Relaxed structures: Fe2Co3Ni3

The amount of Ru in Fe2Co3Ni3 was varied, by putting it in place of one Fe atom (next to 4 Co and 8 Ni) in cells of 32 and 16 atoms. In each cell the atoms and the lattice relaxed.

Ru substituting for Fe (next to 4 Co and 8 Ni) in Fe2Co3Ni3 (P4mm), 12.5% Ru, spin-polarized, relaxed in PBEsol (VASP):
{"group": "I4mm", "cell": {"a": 6.992, "c": 13.952}, "sites": [["Co", "8c", 0.2497, 0.2497, 0.2499], ["Co", "8d", 0, 0.25, 0.6252], ["Co", "8d", 0, 0.2518, 0.1252], ["Fe", "2a", 0, 0, 0.2491], ["Fe", "2a", 0, 0, 0.5024], ["Fe", "2a", 0, 0, 0.7483], ["Fe", "4b", 0, 0.5, 0.0017], ["Fe", "4b", 0, 0.5, 0.2491], ["Ni", "8c", 0.2481, 0.2481, 0.5004], ["Ni", "8d", 0, 0.2492, 0.3746], ["Ni", "8d", 0, 0.2517, 0.8738], ["Ru", "2a", 0, 0, 0.002]]}

Ru substituting for Fe (next to 4 Co and 8 Ni) in Fe2Co3Ni3 (P4mm), 25% Ru, spin-polarized, relaxed in PBEsol (VASP):
{"group": "I4mm", "cell": {"a": 4.956, "c": 13.988}, "sites": [["Co", "4b", 0, 0.5, 0.25], ["Co", "8c", 0.2483, 0.2483, 0.6255], ["Fe", "2a", 0, 0, 0.2475], ["Fe", "2a", 0, 0, 0.5018], ["Fe", "2a", 0, 0, 0.75], ["Ni", "4b", 0, 0.5, 0.0008], ["Ni", "8c", 0.2486, 0.2486, 0.3737], ["Ru", "2a", 0, 0, 0.0025]]}
